Tetragonal Y2CoCuC from first principles

This crystal was built from Y2CoPdC (P4/mmm) by replacing Pd by Cu.

Structure relaxed by r2SCAN in our DFT code. Relaxed separately: the hybrid HSE06 (our DFT code).

Computing times, on virtual CPUs of a shared AMD EPYC server
Method | k-points | One run
r2SCAN (our DFT code) | 8×8×11 | 50 s on 1 CPU
rSCAN (VASP) | 8×8×11 | not given
HSE06 (our DFT code) | 7×7×9 | 47 s on 4 CPUs
PBEsol+DMFT (w2dynamics) | 14×10×10 | not given
One run is the wall time to compute the 5-atom cell from scratch, at fixed geometry with those k-points, plus any analysis of its bands, orbitals and charges, which differs between methods. DMFT's k-points and times are for primitive cells, which can have fewer atoms, and one run covers its bands and all the iterations of its loop.

The properties listed below are for a state with no moment on Co. The formation energy's elemental references include diamond-cubic C. The plasma energy is the unscreened one, from the bands' slopes on the Fermi surface, which was sampled on a fine grid of its own, and not on the k-mesh. It is not the plasmon's energy, which is shifted by transitions between bands. Among metals that have been measured, Drude fits to optical data mostly come within 10% of such values for simple and noble metals. They are up to about 40% lower for transition metals and their compounds, and lower still for strongly correlated ones. The mean over directions is a root mean square. The resistivity is only the part that phonons cause in a perfect, ordered crystal, by the Boltzmann equation with harmonic phonons and no thermal expansion. In tests, half of 74 compounds measured 1.1 to 2 times r2SCAN's value, or 1.2 to 2.1 times PBEsol's, in part from their defects. A quarter measured more, carbides often several times as much, and a few about a third less than was computed. The mean over directions is the inverse of the mean conductivity, and is near a polycrystal's value. HSE06 tends to make a metal's bands too wide and its moments too large, so a GGA is often nearer to measurement.

The crystal is tetragonal (P4/mmm). Its primitive cell in JSON:
{"lattice_angstrom": [[4.939, 0.0, 0.0], [0.0, 4.939, 0.0], [0.0, 0.0, 3.5748]], "species": ["C", "Co", "Y", "Y", "Cu"], "fractional": [[0.0, 0.0, 0.5], [0.0, 0.0, 0.0], [0.0, 0.5, 0.5], [0.5, 0.0, 0.5], [0.5, 0.5, 0.0]]}

Method | Formation energy (eV/atom) | Volume per atom (Å³) | Resistivity from phonons at 300 K (mean over directions), in μΩ cm | Drude plasma energy (mean over directions), in eV
r2SCAN | −0.359 | 17.44 | 16.6 | 3.96
HSE06 | −0.255 | 17.40 | n/a | n/a

It has no band gap in r2SCAN, and the states at the Fermi level are mainly Y d and Co d. It has none in HSE06 either. Dynamical mean-field theory (PBEsol+DMFT in w2dynamics; U = 7.3 eV and J = 0.88 eV on Co d) describes the paramagnet at 600 K. Such results depend on U and J. The paramagnet is a Fermi liquid. It has a mass enhancement of 1.2 and no large unscreened d moment.

At 0 K, r2SCAN finds no imaginary vibration in a supercell of 80 atoms.